Relaxed structures: SnSi3

The amount of Bi in SnSi3 was varied, by putting it in place of one Si atom (next to 4 Si) in cells of 28, 16 and 8 atoms. In each cell the atoms and the lattice relaxed.

Bi substituting for Si (next to 4 Si) in SnSi3 (R3m), 4.76% Bi, relaxed in PBEsol (VASP):
{"group": "R3", "cell": {"a": 10.823, "c": 19.885}, "sites": [["Bi", "3a", 0, 0, 0.878], ["Si", "3a", 0, 0, 0.2432], ["Si", "3a", 0, 0, 0.7446], ["Si", "9b", 0.0407, 0.2305, 0.5431], ["Si", "9b", 0.0476, 0.2361, 0.4253], ["Si", "9b", 0.0558, 0.2704, 0.9131], ["Si", "9b", 0.1386, 0.7098, 0.2432], ["Si", "9b", 0.1441, 0.7083, 0.8735], ["Si", "9b", 0.1446, 0.7155, 0.7553], ["Sn", "3a", 0, 0, 0.3746], ["Sn", "9b", 0.0498, 0.2425, 0.0427], ["Sn", "9b", 0.1393, 0.7166, 0.3737]]}

Bi substituting for Si (next to 4 Si) in SnSi3 (R3m), 8.33% Bi, relaxed in PBEsol (VASP):
{"group": "R3m", "cell": {"a": 8.253, "c": 19.894}, "sites": [["Bi", "3a", 0, 0, 0.8875], ["Si", "3a", 0, 0, 0.2402], ["Si", "3a", 0, 0, 0.7559], ["Si", "9b", 0.0011, 0.5006, 0.8722], ["Si", "9b", 0.0431, 0.5216, 0.2464], ["Si", "9b", 0.1677, 0.3354, 0.087], ["Sn", "3a", 0, 0, 0.3717], ["Sn", "9b", 0.0041, 0.5021, 0.3761]]}

Bi substituting for Si (next to 4 Si) in SnSi3 (R3m), 16.7% Bi, spin-polarized, relaxed in PBEsol (VASP):
8
Lattice="2.0698 3.585 0 -4.1396 0 0 0 2.39 14.1401" pbc="T T T"
Si -2.07 1.195 1.447
Bi -2.07 3.585 2.689
Si -2.07 3.585 5.572
Sn 0 2.39 6.478
Si 0 2.39 9.087
Si 0 4.78 9.732
Si 0 4.78 12.086
Sn -2.07 3.585 13.004
